Relaxed structures: CsLiI2

In CsLiI2, every Li atom was replaced by Na, Cu or Ag. Each began in the structure of CsLiI2, and the atoms and the lattice relaxed within its symmetry.

CsLiI2 (P4/nmm), relaxed in optB86b-vdW (VASP):
{"group": "P4/nmm", "origin": 2, "cell": {"a": 5.545, "c": 10.501}, "sites": [["Cs", "2c", 0.25, 0.25, 0.7066], ["I", "2a", 0.25, 0.75, 0], ["I", "2c", 0.25, 0.25, 0.3458], ["Li", "2c", 0.25, 0.25, 0.0884]]}

CsLiI2 (P4/nmm), relaxed in MS0 (VASP):
{"group": "P4/nmm", "origin": 2, "cell": {"a": 5.624, "c": 10.709}, "sites": [["Cs", "2c", 0.25, 0.25, 0.7019], ["I", "2a", 0.25, 0.75, 0], ["I", "2c", 0.25, 0.25, 0.3387], ["Li", "2c", 0.25, 0.25, 0.0854]]}

CsLiI2 (P4/nmm), relaxed in r2SCAN+D4 (our DFT code):
{"group": "P4/nmm", "origin": 2, "cell": {"a": 5.591, "c": 10.581}, "sites": [["Cs", "2c", 0.25, 0.25, 0.7051], ["I", "2a", 0.25, 0.75, 0], ["I", "2c", 0.25, 0.25, 0.3429], ["Li", "2c", 0.25, 0.25, 0.0872]]}

CsNaI2 (P4/nmm), unstable to distortion according to a learned potential, relaxed in PBEsol (our DFT code):
{"group": "P4/nmm", "origin": 2, "cell": {"a": 5.785, "c": 11.072}, "sites": [["Cs", "2c", 0.25, 0.25, 0.6958], ["I", "2a", 0.25, 0.75, 0], ["I", "2c", 0.25, 0.25, 0.3595], ["Na", "2c", 0.25, 0.25, 0.0924]]}

CsNaI2 (P4/nmm), unstable to distortion according to a learned potential, relaxed in r2SCAN (our DFT code):
{"group": "P4/nmm", "origin": 2, "cell": {"a": 5.865, "c": 11.184}, "sites": [["Cs", "2c", 0.25, 0.25, 0.6968], ["I", "2a", 0.25, 0.75, 0], ["I", "2c", 0.25, 0.25, 0.3562], ["Na", "2c", 0.25, 0.25, 0.0899]]}

CsNaI2 (P4/nmm), unstable to distortion according to a learned potential, relaxed in optB86b-vdW (VASP):
{"group": "P4/nmm", "origin": 2, "cell": {"a": 5.788, "c": 11.032}, "sites": [["Cs", "2c", 0.25, 0.25, 0.7017], ["I", "2a", 0.25, 0.75, 0], ["I", "2c", 0.25, 0.25, 0.3615], ["Na", "2c", 0.25, 0.25, 0.094]]}

CsNaI2 (P4/nmm), unstable to distortion according to a learned potential, relaxed in MS0 (VASP):
{"group": "P4/nmm", "origin": 2, "cell": {"a": 5.882, "c": 11.252}, "sites": [["Cs", "2c", 0.25, 0.25, 0.6933], ["I", "2a", 0.25, 0.75, 0], ["I", "2c", 0.25, 0.25, 0.3533], ["Na", "2c", 0.25, 0.25, 0.0874]]}

CsNaI2 (P4/nmm), unstable to distortion according to a learned potential, relaxed in r2SCAN+D4 (our DFT code):
{"group": "P4/nmm", "origin": 2, "cell": {"a": 5.833, "c": 11.11}, "sites": [["Cs", "2c", 0.25, 0.25, 0.6982], ["I", "2a", 0.25, 0.75, 0], ["I", "2c", 0.25, 0.25, 0.3574], ["Na", "2c", 0.25, 0.25, 0.0905]]}

CsCuI2 (P4/nmm), unstable to distortion according to a learned potential, relaxed in PBEsol (our DFT code):
{"group": "P4/nmm", "origin": 2, "cell": {"a": 5.323, "c": 10.236}, "sites": [["Cs", "2c", 0.25, 0.25, 0.7167], ["Cu", "2c", 0.25, 0.25, 0.0921], ["I", "2a", 0.25, 0.75, 0], ["I", "2c", 0.25, 0.25, 0.3407]]}

CsCuI2 (P4/nmm), unstable to distortion according to a learned potential, relaxed in r2SCAN (our DFT code):
{"group": "P4/nmm", "origin": 2, "cell": {"a": 5.448, "c": 10.417}, "sites": [["Cs", "2c", 0.25, 0.25, 0.7157], ["Cu", "2c", 0.25, 0.25, 0.0919], ["I", "2a", 0.25, 0.75, 0], ["I", "2c", 0.25, 0.25, 0.3385]]}

CsCuI2 (P4/nmm), unstable to distortion according to a learned potential, relaxed in optB86b-vdW (VASP):
{"group": "P4/nmm", "origin": 2, "cell": {"a": 5.378, "c": 10.281}, "sites": [["Cs", "2c", 0.25, 0.25, 0.718], ["Cu", "2c", 0.25, 0.25, 0.0958], ["I", "2a", 0.25, 0.75, 0], ["I", "2c", 0.25, 0.25, 0.346]]}

CsCuI2 (P4/nmm), unstable to distortion according to a learned potential, relaxed in MS0 (VASP):
{"group": "P4/nmm", "origin": 2, "cell": {"a": 5.454, "c": 10.48}, "sites": [["Cs", "2c", 0.25, 0.25, 0.7132], ["Cu", "2c", 0.25, 0.25, 0.09], ["I", "2a", 0.25, 0.75, 0], ["I", "2c", 0.25, 0.25, 0.334]]}

CsCuI2 (P4/nmm), unstable to distortion according to a learned potential, relaxed in r2SCAN+D4 (our DFT code):
{"group": "P4/nmm", "origin": 2, "cell": {"a": 5.415, "c": 10.333}, "sites": [["Cs", "2c", 0.25, 0.25, 0.7152], ["Cu", "2c", 0.25, 0.25, 0.0923], ["I", "2a", 0.25, 0.75, 0], ["I", "2c", 0.25, 0.25, 0.3407]]}

CsAgI2 (P4/nmm), unstable to distortion according to a learned potential, relaxed in PBEsol (our DFT code):
{"group": "P4/nmm", "origin": 2, "cell": {"a": 5.525, "c": 10.619}, "sites": [["Ag", "2c", 0.25, 0.25, 0.0998], ["Cs", "2c", 0.25, 0.25, 0.7161], ["I", "2a", 0.25, 0.75, 0], ["I", "2c", 0.25, 0.25, 0.3573]]}

CsAgI2 (P4/nmm), unstable to distortion according to a learned potential, relaxed in optB86b-vdW (VASP):
{"group": "P4/nmm", "origin": 2, "cell": {"a": 5.563, "c": 10.677}, "sites": [["Ag", "2c", 0.25, 0.25, 0.1036], ["Cs", "2c", 0.25, 0.25, 0.7193], ["I", "2a", 0.25, 0.75, 0], ["I", "2c", 0.25, 0.25, 0.3623]]}

CsAgI2 (P4/nmm), unstable to distortion according to a learned potential, relaxed in MS0 (VASP):
{"group": "P4/nmm", "origin": 2, "cell": {"a": 5.661, "c": 10.858}, "sites": [["Ag", "2c", 0.25, 0.25, 0.0962], ["Cs", "2c", 0.25, 0.25, 0.7119], ["I", "2a", 0.25, 0.75, 0], ["I", "2c", 0.25, 0.25, 0.351]]}

CsAgI2 (P4/nmm), unstable to distortion according to a learned potential, relaxed in r2SCAN+D4 (our DFT code):
{"group": "P4/nmm", "origin": 2, "cell": {"a": 5.624, "c": 10.727}, "sites": [["Ag", "2c", 0.25, 0.25, 0.0987], ["Cs", "2c", 0.25, 0.25, 0.7154], ["I", "2a", 0.25, 0.75, 0], ["I", "2c", 0.25, 0.25, 0.3575]]}
